Relaxed structures: LaCeO3

One point defect at a time was put into LaCeO3: O vacancy (next to 1 Ce and 3 La); La vacancy. The perfect cell has 30 atoms. Its lattice was held, and the atoms relaxed.

A neutral La vacancy in LaCeO3 (P3m1), 30-atom cell, spin-polarized, relaxed in PBEsol (VASP):
{"group": "P31m", "cell": {"a": 6.671, "c": 12.01}, "sites": [["Ce", "3c", 0, 0.6619, 0.1292], ["Ce", "3c", 0, 0.6652, 0.6254], ["La", "1a", 0, 0, 0.8881], ["La", "2b", "1/3", "2/3", 0.3771], ["La", "2b", "1/3", "2/3", 0.8824], ["O", "1a", 0, 0, 0.109], ["O", "1a", 0, 0, 0.6664], ["O", "2b", "1/3", "2/3", 0.1704], ["O", "2b", "1/3", "2/3", 0.6837], ["O", "3c", 0, 0.3727, 0.0027], ["O", "3c", 0, 0.3844, 0.5232], ["O", "3c", 0, 0.6497, 0.3093], ["O", "3c", 0, 0.6783, 0.8201]]}
